Relaxed structures: Y6Ta12ON23

A second O atom was put on N sites at different distances from the first, in O-doped YTa2N4. All runs used one cell of 42 atoms, in which the atoms and the lattice relaxed.

Y6Ta12ON23 (Cm), relaxed in r2SCAN:
{"group": "Cm", "cell": {"a": 10.156, "b": 9.367, "c": 10.322, "beta": 90.01}, "sites": [["N", "2a", 0.065, 0, 0.3876], ["N", "2a", 0.0652, 0, 0.112], ["N", "2a", 0.1025, 0.5, 0.8879], ["N", "2a", 0.2782, 0.5, 0.251], ["N", "2a", 0.3336, 0, 0.0004], ["N", "2a", 0.3349, 0, 0.5005], ["N", "2a", 0.3871, 0.5, 0.7499], ["N", "4b", 0.0656, 0.334, 0.1119], ["N", "4b", 0.0661, 0.3369, 0.3911], ["N", "4b", 0.1007, 0.1665, 0.6124], ["N", "4b", 0.1014, 0.1661, 0.8876], ["N", "4b", 0.2765, 0.1676, 0.2502], ["N", "4b", 0.3321, 0.3342, 0.5009], ["N", "4b", 0.3332, 0.3334, 0.9993], ["N", "4b", 0.3916, 0.166, 0.7492], ["O", "2a", 0.1048, 0.5, 0.6141], ["Ta", "2a", 0.2034, 0.5, 0.0634], ["Ta", "2a", 0.2081, 0.5, 0.4251], ["Ta", "2a", 0.4625, 0.5, 0.5698], ["Ta", "2a", 0.4626, 0.5, 0.9316], ["Ta", "4b", 0.2051, 0.1634, 0.4325], ["Ta", "4b", 0.2054, 0.166, 0.0675], ["Ta", "4b", 0.4565, 0.1755, 0.5656], ["Ta", "4b", 0.4609, 0.1679, 0.9338], ["Y", "2a", 0.2176, 0, 0.7494], ["Y", "2a", 0.4492, 0, 0.2503], ["Y", "4b", 0.2155, 0.3323, 0.7519], ["Y", "4b", 0.4523, 0.3327, 0.2497]]}

Y6Ta12ON23 (Cm), relaxed in PBEsol:
{"group": "Cm", "cell": {"a": 10.108, "b": 9.309, "c": 10.267, "beta": 90.02}, "sites": [["N", "2a", 0.0649, 0, 0.3861], ["N", "2a", 0.0654, 0, 0.1136], ["N", "2a", 0.1021, 0.5, 0.8862], ["N", "2a", 0.278, 0.5, 0.2504], ["N", "2a", 0.3336, 0, 0.0005], ["N", "2a", 0.3348, 0, 0.5003], ["N", "2a", 0.3875, 0.5, 0.7499], ["N", "4b", 0.0659, 0.334, 0.1137], ["N", "4b", 0.066, 0.3366, 0.3894], ["N", "4b", 0.1007, 0.1668, 0.614], ["N", "4b", 0.1011, 0.1663, 0.886], ["N", "4b", 0.2763, 0.1677, 0.2502], ["N", "4b", 0.3321, 0.334, 0.5007], ["N", "4b", 0.3331, 0.3334, 0.9992], ["N", "4b", 0.3917, 0.1658, 0.7493], ["O", "2a", 0.1045, 0.5, 0.6149], ["Ta", "2a", 0.2032, 0.5, 0.0639], ["Ta", "2a", 0.2078, 0.5, 0.4258], ["Ta", "2a", 0.4626, 0.5, 0.5688], ["Ta", "2a", 0.463, 0.5, 0.9316], ["Ta", "4b", 0.2045, 0.1638, 0.4329], ["Ta", "4b", 0.2047, 0.1661, 0.0676], ["Ta", "4b", 0.4572, 0.1748, 0.5655], ["Ta", "4b", 0.4617, 0.1676, 0.9337], ["Y", "2a", 0.2177, 0, 0.749], ["Y", "2a", 0.4485, 0, 0.2505], ["Y", "4b", 0.2166, 0.3322, 0.7522], ["Y", "4b", 0.4515, 0.3327, 0.2499]]}

Y3Ta6ON11 (Amm2), close pair, relaxed in r2SCAN:
{"group": "Amm2", "cell": {"a": 10.314, "b": 9.39, "c": 10.152}, "sites": [["N", "2a", 0, 0, 0.7772], ["N", "2b", 0.5, 0, 0.8854], ["N", "4c", 0.1375, 0, 0.0656], ["N", "4c", 0.2504, 0, 0.3355], ["N", "4d", 0, 0.1687, 0.2758], ["N", "4e", 0.5, 0.165, 0.3934], ["N", "8f", 0.1412, 0.1625, 0.5668], ["N", "8f", 0.2515, 0.1657, 0.8317], ["N", "8f", 0.3629, 0.1665, 0.1002], ["O", "4c", 0.3646, 0, 0.6053], ["Ta", "4c", 0.1787, 0, 0.7082], ["Ta", "4c", 0.3194, 0, 0.962], ["Ta", "8f", 0.1831, 0.163, 0.2059], ["Ta", "8f", 0.3146, 0.1761, 0.4557], ["Y", "2a", 0, 0, 0.4486], ["Y", "2b", 0.5, 0, 0.2178], ["Y", "4d", 0, 0.1679, 0.9542], ["Y", "4e", 0.5, 0.1689, 0.7151]]}

Y3Ta6ON11 (Amm2), close pair, relaxed in PBEsol:
{"group": "Amm2", "cell": {"a": 10.258, "b": 9.331, "c": 10.108}, "sites": [["N", "2a", 0, 0, 0.7772], ["N", "2b", 0.5, 0, 0.886], ["N", "4c", 0.1359, 0, 0.0654], ["N", "4c", 0.2501, 0, 0.3353], ["N", "4d", 0, 0.1687, 0.2757], ["N", "4e", 0.5, 0.1645, 0.3935], ["N", "8f", 0.1395, 0.1629, 0.5667], ["N", "8f", 0.2514, 0.166, 0.8318], ["N", "8f", 0.3644, 0.1668, 0.1002], ["O", "4c", 0.3655, 0, 0.605], ["Ta", "4c", 0.1792, 0, 0.7079], ["Ta", "4c", 0.3187, 0, 0.9621], ["Ta", "8f", 0.1832, 0.1632, 0.2051], ["Ta", "8f", 0.3145, 0.1754, 0.4565], ["Y", "2a", 0, 0, 0.4479], ["Y", "2b", 0.5, 0, 0.2175], ["Y", "4d", 0, 0.1678, 0.9533], ["Y", "4e", 0.5, 0.1692, 0.7166]]}

Y3Ta6ON11 (Cm), middle pair, relaxed in r2SCAN:
{"group": "Cm", "cell": {"a": 10.151, "b": 9.38, "c": 10.32, "beta": 90.04}, "sites": [["N", "2a", 0.1677, 0.5, 0.9987], ["N", "2a", 0.1696, 0.5, 0.5006], ["N", "2a", 0.2215, 0, 0.2498], ["N", "2a", 0.3987, 0, 0.8871], ["N", "2a", 0.3988, 0, 0.6129], ["N", "2a", 0.4377, 0.5, 0.1129], ["N", "4b", 0.1092, 0.3294, 0.75], ["N", "4b", 0.1656, 0.1653, 0.5001], ["N", "4b", 0.1667, 0.1653, 0.999], ["N", "4b", 0.226, 0.3348, 0.2507], ["N", "4b", 0.3996, 0.3366, 0.887], ["N", "4b", 0.401, 0.3388, 0.6102], ["N", "4b", 0.4334, 0.1673, 0.388], ["N", "4b", 0.4343, 0.1668, 0.1121], ["O", "2a", 0.1175, 0, 0.7463], ["O", "2a", 0.4413, 0.5, 0.3877], ["Ta", "2a", 0.0304, 0, 0.9449], ["Ta", "2a", 0.0372, 0, 0.5677], ["Ta", "2a", 0.294, 0, 0.4312], ["Ta", "2a", 0.2943, 0, 0.068], ["Ta", "4b", 0.0391, 0.3373, 0.5665], ["Ta", "4b", 0.0394, 0.335, 0.9332], ["Ta", "4b", 0.2882, 0.3235, 0.435], ["Ta", "4b", 0.2916, 0.3292, 0.0657], ["Y", "2a", 0.0491, 0.5, 0.2507], ["Y", "2a", 0.2793, 0.5, 0.7493], ["Y", "4b", 0.0492, 0.1689, 0.2484], ["Y", "4b", 0.2881, 0.168, 0.7503]]}

Y3Ta6ON11 (Cm), middle pair, relaxed in PBEsol:
{"group": "Cm", "cell": {"a": 10.105, "b": 9.321, "c": 10.264, "beta": 90.03}, "sites": [["N", "2a", 0.1674, 0.5, 0.9986], ["N", "2a", 0.1693, 0.5, 0.5008], ["N", "2a", 0.222, 0, 0.2498], ["N", "2a", 0.3988, 0, 0.6145], ["N", "2a", 0.3988, 0, 0.8856], ["N", "2a", 0.4374, 0.5, 0.1143], ["N", "4b", 0.109, 0.3293, 0.7499], ["N", "4b", 0.1656, 0.1656, 0.5002], ["N", "4b", 0.1667, 0.1656, 0.999], ["N", "4b", 0.2261, 0.3352, 0.2507], ["N", "4b", 0.3996, 0.3363, 0.8852], ["N", "4b", 0.4008, 0.3384, 0.6121], ["N", "4b", 0.4336, 0.1676, 0.3864], ["N", "4b", 0.4342, 0.1669, 0.1136], ["O", "2a", 0.1169, 0, 0.7472], ["O", "2a", 0.4409, 0.5, 0.3868], ["Ta", "2a", 0.0307, 0, 0.9438], ["Ta", "2a", 0.0371, 0, 0.5678], ["Ta", "2a", 0.2942, 0, 0.432], ["Ta", "2a", 0.2946, 0, 0.0676], ["Ta", "4b", 0.0384, 0.3368, 0.5663], ["Ta", "4b", 0.0386, 0.3347, 0.9333], ["Ta", "4b", 0.2892, 0.3243, 0.435], ["Ta", "4b", 0.2926, 0.33, 0.0656], ["Y", "2a", 0.0492, 0.5, 0.2509], ["Y", "2a", 0.2785, 0.5, 0.7493], ["Y", "4b", 0.0504, 0.1689, 0.2479], ["Y", "4b", 0.2873, 0.1681, 0.7501]]}

Y3Ta6ON11 (Cm), far pair, relaxed in r2SCAN:
{"group": "Cm", "cell": {"a": 10.134, "b": 9.392, "c": 10.347, "beta": 90.15}, "sites": [["N", "2a", 0.1084, 0, 0.7498], ["N", "2a", 0.1684, 0.5, 0.499], ["N", "2a", 0.2237, 0, 0.2498], ["N", "2a", 0.3995, 0, 0.6129], ["N", "2a", 0.4022, 0, 0.8887], ["N", "2a", 0.4319, 0.5, 0.1116], ["N", "4b", 0.1111, 0.3339, 0.7509], ["N", "4b", 0.1657, 0.1664, 0.4999], ["N", "4b", 0.1662, 0.1664, 0.0013], ["N", "4b", 0.2236, 0.3356, 0.2498], ["N", "4b", 0.3992, 0.3312, 0.8875], ["N", "4b", 0.3999, 0.3364, 0.6085], ["N", "4b", 0.4336, 0.1678, 0.3881], ["N", "4b", 0.4344, 0.1687, 0.1128], ["O", "2a", 0.1673, 0.5, 0.999], ["O", "2a", 0.4373, 0.5, 0.386], ["Ta", "2a", 0.0399, 0, 0.9374], ["Ta", "2a", 0.0429, 0, 0.5727], ["Ta", "2a", 0.293, 0, 0.0665], ["Ta", "2a", 0.2936, 0, 0.4326], ["Ta", "4b", 0.0353, 0.3269, 0.9279], ["Ta", "4b", 0.0384, 0.3369, 0.5661], ["Ta", "4b", 0.2893, 0.3246, 0.4353], ["Ta", "4b", 0.2979, 0.3257, 0.0709], ["Y", "2a", 0.0464, 0.5, 0.255], ["Y", "2a", 0.2866, 0.5, 0.7459], ["Y", "4b", 0.0504, 0.1669, 0.2501], ["Y", "4b", 0.2845, 0.1664, 0.7475]]}

Y3Ta6ON11 (Cm), far pair, relaxed in PBEsol:
{"group": "Cm", "cell": {"a": 10.09, "b": 9.329, "c": 10.293, "beta": 90.17}, "sites": [["N", "2a", 0.1081, 0, 0.7503], ["N", "2a", 0.1681, 0.5, 0.499], ["N", "2a", 0.2242, 0, 0.2498], ["N", "2a", 0.3993, 0, 0.6145], ["N", "2a", 0.4021, 0, 0.887], ["N", "2a", 0.4319, 0.5, 0.1132], ["N", "4b", 0.1108, 0.334, 0.7507], ["N", "4b", 0.1658, 0.1666, 0.5], ["N", "4b", 0.1662, 0.1665, 0.0014], ["N", "4b", 0.2239, 0.3359, 0.2498], ["N", "4b", 0.3988, 0.3315, 0.8859], ["N", "4b", 0.3999, 0.336, 0.6101], ["N", "4b", 0.4336, 0.168, 0.3866], ["N", "4b", 0.4348, 0.1685, 0.1143], ["O", "2a", 0.1675, 0.5, 0.9988], ["O", "2a", 0.4371, 0.5, 0.3852], ["Ta", "2a", 0.039, 0, 0.9372], ["Ta", "2a", 0.0426, 0, 0.5724], ["Ta", "2a", 0.2939, 0, 0.0666], ["Ta", "2a", 0.2941, 0, 0.4331], ["Ta", "4b", 0.0347, 0.3272, 0.9283], ["Ta", "4b", 0.0377, 0.3364, 0.5662], ["Ta", "4b", 0.2901, 0.3252, 0.435], ["Ta", "4b", 0.2984, 0.3261, 0.0704], ["Y", "2a", 0.0468, 0.5, 0.2558], ["Y", "2a", 0.2858, 0.5, 0.7452], ["Y", "4b", 0.0514, 0.167, 0.2498], ["Y", "4b", 0.2837, 0.1664, 0.7474]]}
